Relaxed structures: Sn4Si4CGe7

In Sn4Si4CGe7, one Si atom in 8 (site 4 of 4) was replaced by Ga, In or Sb. All runs used one cell of 32 atoms, in which the atoms and the lattice relaxed.

Sn4Si4CGe7 (P1), relaxed in r2SCAN (our DFT code):
32
Lattice="0 7.9957 -0.0003 1.7608 -3.9976 -6.7557 -13.6721 1.9989 0.0066" pbc="T T T"
Sn -5.731 0 -6.518
Sn -5.731 3.998 -6.518
Ge -12.146 -0.001 -5.479
Ge -2.134 0 -5.464
Ge -12.146 3.997 -5.479
Ge -2.135 3.998 -5.465
Si -9.731 0 -4.948
Si -9.731 3.998 -4.948
Si 0.291 0 -4.828
Si 0.291 3.997 -4.828
Ge -5.603 0 -3.893
Ge -5.603 3.998 -3.893
Ge -9.232 1.999 -3.698
Ge -9.232 5.997 -3.698
Si -3.323 0 -3.312
Si -3.323 3.998 -3.312
Sn -6.767 1.999 -2.744
Sn -6.767 5.997 -2.744
Ge 0.43 0 -2.47
Ge 0.43 3.998 -2.47
Ge -3.13 1.999 -1.955
Ge -3.13 5.997 -1.956
Sn -10.787 1.999 -1.647
Sn -10.787 5.997 -1.648
Sn -0.638 1.999 -1.287
Sn -0.638 5.997 -1.287
C -6.507 1.999 -0.502
C -6.507 5.997 -0.502
Ge -10.141 3.999 -0.169
Ge -10.141 7.996 -0.169
Si -4.625 1.999 -0.018
Si -4.625 5.997 -0.018

Sn4Si4CGe7 (P1), relaxed in PBEsol (our DFT code):
32
Lattice="0 7.9795 -0.0002 1.7528 -3.9896 -6.7423 -13.6168 1.9949 0.0047" pbc="T T T"
Sn -5.708 0 -6.509
Sn -5.708 3.99 -6.509
Ge -2.127 0 -5.473
Ge -2.127 3.99 -5.473
Ge -12.082 0 -5.448
Ge -12.082 3.989 -5.449
Si -9.675 0.001 -4.937
Si -9.675 3.99 -4.937
Si 0.286 0 -4.832
Si 0.286 3.989 -4.832
Ge -5.572 0 -3.885
Ge -5.572 3.99 -3.885
Ge -9.185 1.996 -3.687
Ge -9.185 5.986 -3.687
Si -3.285 0 -3.31
Si -3.285 3.99 -3.31
Sn -6.731 1.996 -2.726
Sn -6.731 5.985 -2.726
Ge 0.401 -0.001 -2.474
Ge 0.401 3.988 -2.474
Ge -3.127 1.995 -1.953
Ge -3.127 5.985 -1.954
Sn -10.762 1.995 -1.654
Sn -10.762 5.985 -1.654
Sn -0.64 1.994 -1.264
Sn -0.64 5.984 -1.264
C -6.494 1.995 -0.495
C -6.494 5.984 -0.495
Ge -10.099 3.99 -0.18
Ge -10.099 7.98 -0.18
Si -4.618 1.995 -0.021
Si -4.618 5.985 -0.021

Sn4Si4CGe7 (P1), relaxed in r2SCAN+SOC (our DFT code):
32
Lattice="0 7.9956 -0.0002 1.7598 -3.9977 -6.7535 -13.6711 1.999 0.0047" pbc="T T T"
Sn -5.731 0 -6.517
Sn -5.731 3.998 -6.518
Ge -12.147 0 -5.477
Ge -2.134 0 -5.463
Ge -12.147 3.998 -5.478
Ge -2.134 3.998 -5.463
Si -9.732 0 -4.949
Si -9.732 3.998 -4.949
Si 0.29 0 -4.823
Si 0.29 3.998 -4.823
Ge -5.606 0 -3.893
Ge -5.606 3.998 -3.893
Ge -9.231 1.999 -3.699
Ge -9.231 5.997 -3.699
Si -3.326 0 -3.313
Si -3.326 3.998 -3.313
Sn -6.767 1.999 -2.745
Sn -6.767 5.997 -2.745
Ge 0.431 -0.001 -2.465
Ge 0.431 3.997 -2.465
Ge -3.13 1.999 -1.958
Ge -3.13 5.997 -1.958
Sn -10.785 1.999 -1.648
Sn -10.785 5.997 -1.648
Sn -0.639 1.999 -1.286
Sn -0.639 5.996 -1.286
C -6.505 1.999 -0.503
C -6.505 5.996 -0.503
Ge -10.139 3.998 -0.171
Ge -10.14 7.996 -0.171
Si -4.624 1.999 -0.019
Si -4.624 5.997 -0.019

Sn4Si4CGe7 (P1), relaxed in HSE06 (our DFT code):
32
Lattice="-0.0006 7.9948 -0.0006 1.759 -3.9971 -6.7523 -13.6643 1.9998 0.0043" pbc="T T T"
Sn -5.73 0.001 -6.518
Sn -5.731 3.998 -6.519
Ge -12.136 0.001 -5.478
Ge -2.136 0.001 -5.463
Ge -12.136 3.998 -5.479
Ge -2.136 3.998 -5.464
Si -9.719 0.001 -4.947
Si -9.719 3.999 -4.947
Si 0.294 0 -4.829
Si 0.293 3.997 -4.829
Ge -5.599 0.002 -3.89
Ge -5.599 3.999 -3.891
Ge -9.222 2.001 -3.694
Ge -9.223 5.998 -3.694
Si -3.315 0 -3.309
Si -3.316 3.997 -3.309
Sn -6.76 2 -2.737
Sn -6.76 5.998 -2.737
Ge 0.422 -0.001 -2.467
Ge 0.421 3.997 -2.467
Ge -3.131 1.998 -1.953
Ge -3.131 5.996 -1.954
Sn -10.786 2 -1.653
Sn -10.786 5.998 -1.653
Sn -0.637 1.998 -1.284
Sn -0.637 5.995 -1.284
C -6.511 1.999 -0.504
C -6.511 5.997 -0.504
Ge -10.135 3.999 -0.18
Ge -10.135 7.997 -0.18
Si -4.63 1.999 -0.018
Si -4.631 5.996 -0.018

Sn4Si4CGe7 (P1), relaxed in optB88-vdW (CP2K):
32
Lattice="0 8.1342 -0.0002 1.7896 -4.0669 -6.8671 -13.9097 2.0336 0.0031" pbc="T T T"
Sn -5.83 0 -6.625
Sn -5.83 4.067 -6.626
Ge -12.358 0 -5.57
Ge -2.175 0 -5.561
Ge -12.358 4.067 -5.57
Ge -2.175 4.067 -5.561
Si -9.895 0.001 -5.029
Si -9.895 4.068 -5.029
Si 0.295 0 -4.904
Si 0.295 4.067 -4.904
Ge -5.693 0 -3.955
Ge -5.693 4.067 -3.955
Ge -9.395 2.035 -3.754
Ge -9.395 6.102 -3.754
Si -3.38 0 -3.371
Si -3.38 4.067 -3.371
Sn -6.876 2.034 -2.792
Sn -6.876 6.101 -2.792
Ge 0.422 -0.001 -2.508
Ge 0.422 4.066 -2.508
Ge -3.187 2.033 -1.992
Ge -3.187 6.101 -1.992
Sn -10.985 2.034 -1.677
Sn -10.985 6.101 -1.677
Sn -0.657 2.033 -1.307
Sn -0.657 6.1 -1.307
C -6.594 2.033 -0.514
C -6.594 6.1 -0.514
Ge -10.327 4.068 -0.18
Ge -10.327 8.135 -0.18
Si -4.712 2.034 -0.026
Si -4.712 6.101 -0.026

Ga substituting for Si (site 4 of 4) in Sn4Si4CGe7 (P1), 1 in 8, relaxed in r2SCAN (our DFT code):
32
Lattice="-0.0001 7.9306 0.0002 1.7705 -3.9654 -6.7949 -13.7534 1.9829 0.005" pbc="T T T"
Sn -5.784 0.015 -6.56
Sn -5.791 3.95 -6.562
Ge -12.207 0.004 -5.512
Ge -2.125 -0.008 -5.483
Ge -12.239 3.962 -5.52
Ge -2.118 3.973 -5.48
Si -9.801 0.003 -4.979
Si -9.822 3.963 -4.982
Si 0.278 -0.015 -4.853
Si 0.289 3.98 -4.845
Ge -5.593 -0.005 -3.928
Ge -5.592 3.969 -3.93
Ge -9.272 1.986 -3.708
Ge -9.289 5.946 -3.729
Si -3.311 -0.025 -3.35
Si -3.311 3.989 -3.352
Sn -6.83 5.947 -2.761
Sn -6.793 1.984 -2.743
Ge 0.446 0 -2.489
Ge 0.473 3.964 -2.481
Ge -3.155 1.983 -1.97
Ge -3.154 5.946 -1.962
Sn -10.862 1.986 -1.676
Sn -10.831 5.946 -1.659
Sn -0.659 1.987 -1.286
Sn -0.666 5.943 -1.301
C -6.524 1.982 -0.499
C -6.658 5.949 -0.547
Ge -10.204 3.951 -0.148
Ge -10.217 7.946 -0.148
Si -4.64 1.982 0.001
Ga -4.669 5.95 -0.006

Ga substituting for Si (site 4 of 4) in Sn4Si4CGe7 (P1), 1 in 8, relaxed in PBEsol (our DFT code):
32
Lattice="0.0001 7.9045 -0.0001 1.7644 -3.9521 -6.7805 -13.7063 1.9761 0.005" pbc="T T T"
Sn -5.773 3.941 -6.551
Sn -5.765 0.012 -6.55
Ge -12.147 0.004 -5.485
Ge -2.12 -0.006 -5.494
Ge -12.181 3.948 -5.498
Ge -2.11 3.958 -5.49
Si -9.751 0.003 -4.962
Si -9.777 3.95 -4.964
Si 0.274 -0.015 -4.866
Si 0.286 3.967 -4.856
Ge -5.556 -0.003 -3.918
Ge -5.554 3.954 -3.921
Ge -9.229 1.98 -3.692
Ge -9.247 5.926 -3.711
Si -3.267 -0.028 -3.345
Si -3.267 3.98 -3.347
Sn -6.76 1.978 -2.723
Sn -6.796 5.926 -2.747
Ge 0.418 0.003 -2.502
Ge 0.452 3.949 -2.49
Ge -3.157 1.978 -1.966
Ge -3.16 5.927 -1.943
Sn -10.847 1.979 -1.683
Sn -10.809 5.926 -1.658
Sn -0.666 1.981 -1.267
Sn -0.67 5.923 -1.287
C -6.514 1.974 -0.491
C -6.651 5.93 -0.542
Ge -10.168 3.933 -0.152
Ge -10.183 7.924 -0.151
Si -4.636 1.974 0.002
Ga -4.68 5.931 0.002

Ga substituting for Si (site 4 of 4) in Sn4Si4CGe7 (P1), 1 in 8, relaxed in r2SCAN+SOC (our DFT code):
32
Lattice="-0.0001 7.9333 0.0001 1.769 -3.9668 -6.7901 -13.7482 1.9835 0.0035" pbc="T T T"
Sn -5.782 0.015 -6.556
Sn -5.789 3.951 -6.558
Ge -12.204 0.003 -5.509
Ge -2.126 -0.008 -5.48
Ge -12.235 3.963 -5.519
Ge -2.118 3.974 -5.477
Si -9.798 0.003 -4.977
Si -9.82 3.965 -4.98
Si 0.278 -0.015 -4.85
Si 0.288 3.981 -4.843
Ge -5.593 -0.004 -3.924
Ge -5.591 3.971 -3.927
Ge -9.269 1.987 -3.708
Ge -9.286 5.948 -3.728
Si -3.311 -0.025 -3.347
Si -3.31 3.991 -3.349
Sn -6.828 5.949 -2.761
Sn -6.791 1.985 -2.743
Ge 0.448 0.001 -2.487
Ge 0.471 3.966 -2.477
Ge -3.153 1.984 -1.97
Ge -3.153 5.949 -1.96
Sn -10.856 1.986 -1.674
Sn -10.827 5.948 -1.658
Sn -0.658 1.987 -1.286
Sn -0.664 5.946 -1.303
C -6.523 1.982 -0.499
C -6.655 5.951 -0.547
Ge -10.2 3.953 -0.15
Ge -10.212 7.948 -0.15
Si -4.638 1.982 0.002
Ga -4.668 5.951 -0.005

Ga substituting for Si (site 4 of 4) in Sn4Si4CGe7 (P1), 1 in 8, relaxed in HSE06 (our DFT code):
32
Lattice="-0.0021 7.9692 0.0059 1.7557 -3.9901 -6.7623 -13.721 1.9959 -0.0168" pbc="T T T"
Si -2.885 -1.997 -6.762
Ga -2.922 1.994 -6.763
Sn -5.804 0.011 -6.532
Sn -5.815 3.967 -6.528
Ge -12.184 0.001 -5.501
Ge -2.124 -0.018 -5.476
Ge -12.22 3.979 -5.505
Ge -2.117 3.99 -5.468
Si -9.78 0.001 -4.966
Si -9.807 3.979 -4.965
Si 0.268 -0.026 -4.838
Si 0.279 3.995 -4.825
Ge -5.581 -0.011 -3.901
Ge -5.579 3.987 -3.9
Ge -9.245 1.993 -3.707
Ge -9.263 5.971 -3.728
Si -3.296 -0.02 -3.334
Si -3.294 4.009 -3.334
Sn -6.811 5.97 -2.76
Sn -6.77 1.989 -2.745
Ge 0.433 0.007 -2.47
Ge 0.46 3.985 -2.455
Ge -3.147 1.992 -1.968
Ge -3.137 5.972 -1.958
Sn -10.84 2.001 -1.684
Sn -10.807 5.978 -1.666
Sn -0.657 1.997 -1.283
Sn -0.657 5.974 -1.296
C -6.521 1.994 -0.504
C -6.658 5.982 -0.546
Ge -10.19 3.975 -0.184
Ge -10.208 7.988 -0.182

Ga substituting for Si (site 4 of 4) in Sn4Si4CGe7 (P1), 1 in 8, relaxed in optB88-vdW (CP2K):
32
Lattice="-0.0002 8.0733 -0.0001 1.8008 -4.0366 -6.9078 -14.0014 2.0187 0.0016" pbc="T T T"
Sn -5.892 0.016 -6.669
Sn -5.901 4.023 -6.669
Ge -12.426 0.003 -5.607
Ge -2.164 -0.001 -5.583
Ge -12.463 4.032 -5.617
Ge -2.156 4.048 -5.575
Si -9.975 0.001 -5.062
Si -10 4.034 -5.064
Si 0.285 -0.019 -4.934
Si 0.297 4.053 -4.924
Ge -5.681 -0.005 -3.989
Ge -5.68 4.039 -3.991
Ge -9.445 2.021 -3.768
Ge -9.461 6.051 -3.788
Si -3.364 -0.027 -3.409
Si -3.365 4.067 -3.407
Sn -6.91 2.019 -2.79
Sn -6.949 6.053 -2.815
Ge 0.443 -0.002 -2.533
Ge 0.471 4.033 -2.522
Ge -3.214 2.02 -2.008
Ge -3.213 6.056 -1.993
Sn -11.069 2.02 -1.706
Sn -11.035 6.051 -1.688
Sn -0.677 2.019 -1.31
Sn -0.682 6.048 -1.327
C -6.767 6.058 -0.563
C -6.616 2.018 -0.511
Ge -10.397 4.019 -0.157
Ge -10.413 8.088 -0.156
Si -4.733 2.02 -0.004
Ga -4.761 6.067 -0.003

In substituting for Si (site 4 of 4) in Sn4Si4CGe7 (P1), 1 in 8, relaxed in r2SCAN (our DFT code):
32
Lattice="0.0006 7.972 0.0002 1.7714 -3.9861 -6.8203 -13.8192 1.992 -0.0096" pbc="T T T"
In -2.905 1.997 -6.808
Sn -5.851 0.012 -6.6
Sn -5.867 3.972 -6.602
Ge -12.329 3.979 -5.559
Ge -12.257 0.006 -5.547
Ge -2.1 -0.105 -5.439
Ge -2.082 4.089 -5.433
Si -9.857 0.005 -5.012
Si -9.903 3.979 -5.017
Si 0.294 -0.033 -4.844
Si 0.316 4.02 -4.828
Ge -5.634 -0.007 -3.954
Ge -5.629 3.991 -3.959
Ge -9.354 5.972 -3.779
Ge -9.314 1.998 -3.739
Si -3.344 -0.027 -3.364
Si -3.341 4.011 -3.367
Sn -6.817 1.995 -2.774
Sn -6.894 5.975 -2.823
Ge 0.463 0.011 -2.482
Ge 0.506 3.976 -2.462
Ge -3.161 1.994 -1.987
Ge -3.095 5.976 -2.041
Sn -10.906 1.999 -1.698
Sn -10.852 5.972 -1.668
Sn -0.657 2 -1.289
Sn -0.629 5.974 -1.317
C -6.832 5.98 -0.611
C -6.56 1.989 -0.516
Ge -10.264 3.96 -0.157
Ge -10.294 7.996 -0.159
Si -4.673 1.99 -0.019

In substituting for Si (site 4 of 4) in Sn4Si4CGe7 (P1), 1 in 8, relaxed in PBEsol (our DFT code):
32
Lattice="0.0031 7.9496 -0.0068 1.7665 -3.9683 -6.8024 -13.7724 1.9821 -0.0068" pbc="T T T"
In -2.917 1.996 -6.779
Sn -5.822 0.011 -6.59
Sn -5.842 3.972 -6.598
Ge -12.196 0.008 -5.517
Ge -12.274 3.968 -5.533
Ge -2.093 -0.103 -5.448
Ge -2.068 4.09 -5.445
Si -9.807 0.007 -4.989
Si -9.86 3.968 -4.998
Si 0.288 -0.029 -4.853
Si 0.316 4.018 -4.838
Ge -5.598 3.979 -3.957
Ge -5.6 -0.007 -3.946
Ge -9.309 5.956 -3.763
Ge -9.267 1.996 -3.722
Si -3.306 -0.031 -3.359
Si -3.307 4.002 -3.368
Sn -6.782 1.99 -2.755
Sn -6.855 5.959 -2.808
Ge 0.435 0.016 -2.49
Ge 0.497 3.96 -2.47
Ge -3.164 1.99 -1.987
Ge -3.098 5.961 -2.024
Sn -10.889 1.991 -1.706
Sn -10.82 5.95 -1.662
Sn -0.667 1.999 -1.272
Sn -0.629 5.956 -1.308
C -6.818 5.961 -0.608
C -6.551 1.981 -0.512
Ge -10.224 3.937 -0.157
Ge -10.259 7.98 -0.162
Si -4.67 1.982 -0.024

In substituting for Si (site 4 of 4) in Sn4Si4CGe7 (P1), 1 in 8, relaxed in r2SCAN+SOC (our DFT code):
32
Lattice="0.0006 7.9731 0.0002 1.7709 -3.9866 -6.8181 -13.8148 1.9922 -0.0095" pbc="T T T"
In -2.903 1.998 -6.806
Sn -5.848 0.012 -6.597
Sn -5.864 3.973 -6.6
Ge -12.326 3.98 -5.557
Ge -12.255 0.006 -5.545
Ge -2.1 -0.104 -5.438
Ge -2.082 4.089 -5.432
Si -9.854 0.005 -5.011
Si -9.9 3.98 -5.016
Si 0.293 -0.032 -4.841
Si 0.315 4.02 -4.826
Ge -5.633 -0.008 -3.952
Ge -5.629 3.992 -3.957
Ge -9.352 5.973 -3.778
Ge -9.311 1.999 -3.74
Si -3.343 -0.027 -3.363
Si -3.341 4.012 -3.367
Sn -6.814 1.995 -2.774
Sn -6.892 5.976 -2.822
Ge 0.463 0.011 -2.479
Ge 0.507 3.977 -2.46
Ge -3.159 1.994 -1.988
Ge -3.094 5.977 -2.042
Sn -10.901 1.999 -1.698
Sn -10.848 5.972 -1.665
Sn -0.657 2 -1.289
Sn -0.628 5.974 -1.317
C -6.829 5.981 -0.61
C -6.557 1.99 -0.516
Ge -10.261 3.959 -0.158
Ge -10.289 7.997 -0.16
Si -4.67 1.99 -0.018

In substituting for Si (site 4 of 4) in Sn4Si4CGe7 (P1), 1 in 8, relaxed in HSE06 (our DFT code):
32
Lattice="0 8.0192 0.0017 1.7574 -4.0111 -6.7734 -13.7869 2.005 -0.0297" pbc="T T T"
In -2.917 2.009 -6.757
Sn -5.874 0.013 -6.554
Sn -5.895 3.996 -6.557
Ge -12.231 0.007 -5.524
Ge -12.31 4.001 -5.531
Ge -2.097 -0.104 -5.435
Ge -2.078 4.112 -5.427
Si -9.832 0.009 -4.987
Si -9.884 4.003 -4.99
Si 0.281 -0.041 -4.823
Si 0.306 4.047 -4.807
Ge -5.62 -0.011 -3.917
Ge -5.618 4.023 -3.922
Ge -9.332 6.009 -3.773
Ge -9.29 2.012 -3.729
Si -3.328 4.022 -3.351
Si -3.329 -0.021 -3.346
Sn -6.798 2.009 -2.766
Sn -6.882 6.013 -2.806
Ge 0.447 0.014 -2.456
Ge 0.496 3.991 -2.436
Ge -3.153 2.003 -1.974
Ge -3.063 6.007 -2.043
Sn -10.886 2.015 -1.702
Sn -10.827 6.005 -1.669
Sn -0.655 2.01 -1.286
Sn -0.611 6.004 -1.316
C -6.818 6.02 -0.597
C -6.555 2.003 -0.514
Ge -10.25 3.983 -0.196
Ge -10.288 8.046 -0.201
Si -4.672 2.002 -0.009

In substituting for Si (site 4 of 4) in Sn4Si4CGe7 (P1), 1 in 8, relaxed in optB88-vdW (CP2K):
32
Lattice="0.0009 8.1149 -0.0001 1.801 -4.0572 -6.9357 -14.0688 2.0273 -0.0144" pbc="T T T"
In -2.975 2.033 -6.93
Sn -5.961 0.01 -6.71
Sn -5.977 4.043 -6.715
Ge -12.555 4.051 -5.656
Ge -12.479 0.006 -5.643
Ge -2.138 -0.099 -5.541
Ge -2.12 4.157 -5.534
Si -10.034 0.004 -5.096
Si -10.082 4.052 -5.102
Si 0.301 -0.035 -4.922
Si 0.323 4.095 -4.905
Ge -5.723 -0.008 -4.017
Ge -5.72 4.064 -4.023
Ge -9.486 2.034 -3.801
Ge -9.526 6.079 -3.84
Si -3.397 -0.032 -3.426
Si -3.396 4.087 -3.43
Sn -7.015 6.082 -2.877
Sn -6.93 2.031 -2.825
Ge 0.459 0.01 -2.522
Ge 0.507 4.048 -2.501
Ge -3.155 6.083 -2.076
Ge -3.22 2.03 -2.028
Sn -11.114 2.034 -1.731
Sn -11.055 6.078 -1.695
Sn -0.675 2.036 -1.312
Sn -0.647 6.08 -1.341
C -6.949 6.085 -0.631
C -6.65 2.025 -0.531
Ge -10.458 4.027 -0.164
Ge -10.489 8.142 -0.167
Si -4.767 2.026 -0.028

Sb substituting for Si (site 4 of 4) in Sn4Si4CGe7 (P1), 1 in 8, relaxed in r2SCAN (our DFT code):
32
Lattice="0.0011 8.1321 0.0007 1.7726 -4.0664 -6.7769 -13.7416 2.0312 0.0135" pbc="T T T"
Sb -2.795 2.033 -6.747
Sn -5.773 -0.021 -6.579
Sn -5.789 4.082 -6.587
Ge -12.187 0.001 -5.485
Ge -12.252 4.062 -5.468
Ge -2.096 -0.199 -5.369
Ge -2.088 4.265 -5.368
Si -9.775 0.003 -4.951
Si -9.809 4.062 -4.953
Si 0.331 -0.035 -4.802
Si 0.342 4.102 -4.796
Ge -5.663 -0.001 -3.929
Ge -5.661 4.064 -3.938
Ge -9.282 2.037 -3.708
Ge -9.308 6.095 -3.727
Si -3.383 0.01 -3.314
Si -3.383 4.052 -3.319
Sn -6.79 2.036 -2.769
Sn -6.828 6.094 -2.812
Ge 0.443 0.015 -2.439
Ge 0.471 4.053 -2.431
Ge -3.012 6.095 -2.116
Ge -3.146 2.033 -1.965
Sn -10.829 2.038 -1.633
Sn -10.798 6.088 -1.613
Sn -0.636 2.039 -1.296
Sn -0.563 6.096 -1.292
C -6.716 6.095 -0.56
C -6.553 2.033 -0.507
Ge -10.198 4.05 -0.155
Ge -10.227 8.142 -0.16
Si -4.682 2.034 -0.039

Sb substituting for Si (site 4 of 4) in Sn4Si4CGe7 (P1), 1 in 8, relaxed in PBEsol (our DFT code):
32
Lattice="0 8.1133 0.0015 1.7672 -4.0579 -6.7669 -13.6809 2.0283 0.0176" pbc="T T T"
Sb -2.789 2.026 -6.725
Sn -5.74 -0.022 -6.575
Sn -5.759 4.069 -6.585
Ge -12.113 0.003 -5.454
Ge -2.09 -0.211 -5.366
Ge -12.186 4.053 -5.436
Ge -2.08 4.267 -5.369
Si -9.71 0.006 -4.94
Si -9.753 4.054 -4.942
Si 0.328 -0.038 -4.807
Si 0.338 4.093 -4.798
Ge -5.623 -0.004 -3.924
Ge -5.624 4.053 -3.935
Ge -9.225 2.035 -3.698
Ge -9.252 6.082 -3.718
Si -3.34 0.02 -3.302
Si -3.346 4.052 -3.31
Sn -6.746 2.029 -2.752
Sn -6.783 6.077 -2.793
Ge 0.412 0.011 -2.446
Ge 0.446 4.031 -2.435
Ge -3.007 6.089 -2.104
Ge -3.151 2.04 -1.958
Sn -10.798 2.036 -1.643
Sn -10.763 6.077 -1.62
Sn -0.65 2.027 -1.269
Sn -0.562 6.072 -1.268
C -6.692 6.079 -0.555
C -6.545 2.028 -0.504
Ge -10.151 4.042 -0.162
Ge -10.184 8.127 -0.164
Si -4.683 2.033 -0.042

Sb substituting for Si (site 4 of 4) in Sn4Si4CGe7 (P1), 1 in 8, relaxed in r2SCAN+SOC (our DFT code):
32
Lattice="0.0011 8.131 0.0006 1.7719 -4.0657 -6.7745 -13.7386 2.0308 0.013" pbc="T T T"
Sb -2.795 2.032 -6.745
Sn -5.772 -0.022 -6.578
Sn -5.787 4.082 -6.584
Ge -12.184 0.001 -5.485
Ge -12.25 4.061 -5.466
Ge -2.096 -0.199 -5.368
Ge -2.088 4.264 -5.367
Si -9.773 0.003 -4.95
Si -9.807 4.061 -4.952
Si 0.331 -0.036 -4.8
Si 0.341 4.101 -4.794
Ge -5.662 0 -3.929
Ge -5.66 4.063 -3.936
Ge -9.281 2.036 -3.708
Ge -9.305 6.094 -3.727
Si -3.382 0.01 -3.313
Si -3.382 4.051 -3.318
Sn -6.79 2.035 -2.769
Sn -6.826 6.094 -2.812
Ge 0.445 0.015 -2.438
Ge 0.471 4.054 -2.429
Ge -3.011 6.094 -2.117
Ge -3.145 2.033 -1.964
Sn -10.825 2.038 -1.631
Sn -10.795 6.089 -1.613
Sn -0.635 2.038 -1.296
Sn -0.563 6.097 -1.292
C -6.715 6.094 -0.561
C -6.552 2.032 -0.508
Ge -10.196 4.051 -0.157
Ge -10.224 8.141 -0.159
Si -4.681 2.033 -0.039

Sb substituting for Si (site 4 of 4) in Sn4Si4CGe7 (P1), 1 in 8, relaxed in HSE06 (our DFT code):
32
Lattice="0.001 8.1259 0.0013 1.7695 -4.0638 -6.7768 -13.7321 2.0298 0.0097" pbc="T T T"
Sb -2.802 2.028 -6.755
Sn -5.764 -0.019 -6.577
Sn -5.779 4.081 -6.583
Ge -12.179 0 -5.485
Ge -12.244 4.058 -5.478
Ge -2.1 -0.19 -5.379
Ge -2.097 4.251 -5.378
Si -9.762 0.007 -4.956
Si -9.799 4.06 -4.956
Si 0.33 -0.032 -4.801
Si 0.337 4.093 -4.798
Ge -5.666 -0.003 -3.924
Ge -5.665 4.061 -3.933
Ge -9.271 2.037 -3.708
Ge -9.296 6.094 -3.728
Si -3.378 0.012 -3.317
Si -3.383 4.043 -3.32
Sn -6.785 2.034 -2.76
Sn -6.821 6.088 -2.801
Ge 0.441 0.013 -2.434
Ge 0.463 4.047 -2.43
Ge -3.017 6.088 -2.118
Ge -3.138 2.03 -1.963
Sn -10.819 2.035 -1.637
Sn -10.793 6.088 -1.621
Sn -0.631 2.034 -1.287
Sn -0.566 6.089 -1.294
C -6.705 6.09 -0.561
C -6.557 2.036 -0.514
Ge -10.187 4.049 -0.17
Ge -10.215 8.136 -0.168
Si -4.69 2.035 -0.043

Sb substituting for Si (site 4 of 4) in Sn4Si4CGe7 (P1), 1 in 8, relaxed in optB88-vdW (CP2K):
32
Lattice="0.0007 8.2719 0.0017 1.806 -4.1372 -6.898 -13.9976 2.0667 0.0145" pbc="T T T"
Sb -2.849 2.064 -6.862
Sn -5.883 -0.019 -6.695
Sn -5.896 4.142 -6.707
Ge -12.409 0.002 -5.58
Ge -12.48 4.133 -5.558
Ge -2.137 -0.218 -5.455
Ge -2.13 4.354 -5.46
Si -9.951 0.004 -5.039
Si -9.987 4.134 -5.042
Si 0.337 -0.039 -4.887
Si 0.345 4.176 -4.878
Ge -5.754 -0.003 -3.995
Ge -5.753 4.129 -4.008
Ge -9.452 2.073 -3.768
Ge -9.477 6.2 -3.788
Si -3.438 0.017 -3.369
Si -3.441 4.135 -3.378
Sn -6.943 6.193 -2.864
Sn -6.904 2.068 -2.815
Ge 0.437 0.006 -2.487
Ge 0.468 4.116 -2.474
Ge -3.065 6.208 -2.154
Ge -3.205 2.08 -1.997
Sn -11.043 2.073 -1.669
Sn -11.007 6.195 -1.646
Sn -0.653 2.066 -1.315
Sn -0.578 6.193 -1.309
C -6.848 6.193 -0.584
C -6.65 2.072 -0.517
Ge -10.402 4.12 -0.164
Ge -10.428 8.284 -0.165
Si -4.782 2.075 -0.048
